Relaxed structures: CdHfPd2

Superlattices of CdHfPd2 and CdAlPd2 were built with (001) interfaces. Each has n planes of Hf and then n of Al, and n was varied. Each stands free: its atoms and lattice relaxed, so the two kinds of layer share one in-plane lattice. The two pure crystals are given unstrained, in the same structure.

Cd2HfAlPd4 (P4/mmm), 1 + 1 superlattice, relaxed in PBEsol:
{"group": "P4/mmm", "cell": {"a": 4.608, "c": 6.092}, "sites": [["Al", "1c", 0.5, 0.5, 0], ["Cd", "1a", 0, 0, 0], ["Cd", "1d", 0.5, 0.5, 0.5], ["Hf", "1b", 0, 0, 0.5], ["Pd", "4i", 0, 0.5, 0.2389]]}

Cd2HfAlPd4 (P4/mmm), 1 + 1 superlattice, relaxed in HSE06:
{"group": "P4/mmm", "cell": {"a": 4.642, "c": 6.153}, "sites": [["Al", "1c", 0.5, 0.5, 0], ["Cd", "1a", 0, 0, 0], ["Cd", "1d", 0.5, 0.5, 0.5], ["Hf", "1b", 0, 0, 0.5], ["Pd", "4i", 0, 0.5, 0.239]]}

Cd2HfAlPd4 (P4/nmm), 2 + 2 superlattice, relaxed in PBEsol:
{"group": "P4/nmm", "origin": 2, "cell": {"a": 4.448, "c": 13.061}, "sites": [["Al", "2c", 0.25, 0.25, 0.6216], ["Cd", "2c", 0.25, 0.25, 0.3825], ["Cd", "2c", 0.25, 0.25, 0.8685], ["Hf", "2c", 0.25, 0.25, 0.1306], ["Pd", "2a", 0.25, 0.75, 0], ["Pd", "2b", 0.25, 0.75, 0.5], ["Pd", "4f", 0.25, 0.75, 0.2625]]}

Cd2HfAlPd4 (P4/nmm), 2 + 2 superlattice, relaxed in HSE06:
{"group": "P4/nmm", "origin": 2, "cell": {"a": 4.495, "c": 13.117}, "sites": [["Al", "2c", 0.25, 0.25, 0.623], ["Cd", "2c", 0.25, 0.25, 0.3834], ["Cd", "2c", 0.25, 0.25, 0.8682], ["Hf", "2c", 0.25, 0.25, 0.1303], ["Pd", "2a", 0.25, 0.75, 0], ["Pd", "2b", 0.25, 0.75, 0.5], ["Pd", "4f", 0.25, 0.75, 0.2628]]}

CdAlPd2 (Fm-3m), relaxed in PBEsol:
{"group": "Fm-3m", "cell": {"a": 6.264}, "sites": [["Al", "4b", 0, 0, 0.5], ["Cd", "4a", 0, 0, 0], ["Pd", "8c", 0.25, 0.25, 0.25]]}

CdAlPd2 (Fm-3m), relaxed in HSE06:
{"group": "Fm-3m", "cell": {"a": 6.311}, "sites": [["Al", "4b", 0, 0, 0.5], ["Cd", "4a", 0, 0, 0], ["Pd", "8c", 0.25, 0.25, 0.25]]}
